Relaxed structures: In2GaAlO6

Biaxial strain was applied to In2GaAlO6 in the (0001) plane. Positive strain is tensile. The atoms and the rest of the lattice relaxed, so that the only stress is the imposed one.

In2GaAlO6 (R3), -1.5% biaxial strain in the (0001) plane, relaxed in PBEsol (VASP):
{"group": "R3", "cell": {"a": 5.131, "c": 13.76}, "sites": [["Al", "3a", 0, 0, 0.35], ["Ga", "3a", 0, 0, 0.8529], ["In", "3a", 0, 0, 0.1333], ["In", "3a", 0, 0, 0.6357], ["O", "9b", 0.0584, 0.3396, 0.4199], ["O", "9b", 0.0654, 0.711, 0.9228]]}

In2GaAlO6 (R3), -3% biaxial strain in the (0001) plane, relaxed in PBEsol (VASP):
{"group": "R3", "cell": {"a": 5.053, "c": 13.939}, "sites": [["Al", "3a", 0, 0, 0.6508], ["Ga", "3a", 0, 0, 0.1482], ["In", "3a", 0, 0, 0.3632], ["In", "3a", 0, 0, 0.8654], ["O", "9b", 0.0057, 0.3925, 0.9136], ["O", "9b", 0.0201, 0.6207, 0.4105]]}

In2GaAlO6 (R3), -4.5% biaxial strain in the (0001) plane, relaxed in PBEsol (VASP):
{"group": "R3", "cell": {"a": 4.975, "c": 14.129}, "sites": [["Al", "3a", 0, 0, 0.3483], ["Ga", "3a", 0, 0, 0.8506], ["In", "3a", 0, 0, 0.136], ["In", "3a", 0, 0, 0.6379], ["O", "9b", 0.0597, 0.3384, 0.4196], ["O", "9b", 0.0667, 0.7145, 0.9228]]}

In2GaAlO6 (R3), -4.5% biaxial strain in the (0001) plane, other dimensions held, relaxed in PBEsol (VASP):
{"group": "R3", "cell": {"a": 4.975, "c": 13.59}, "sites": [["Al", "3a", 0, 0, 0.349], ["Ga", "3a", 0, 0, 0.8511], ["In", "3a", 0, 0, 0.1318], ["In", "3a", 0, 0, 0.6336], ["O", "9b", 0.0625, 0.3382, 0.4209], ["O", "9b", 0.0694, 0.7169, 0.924]]}
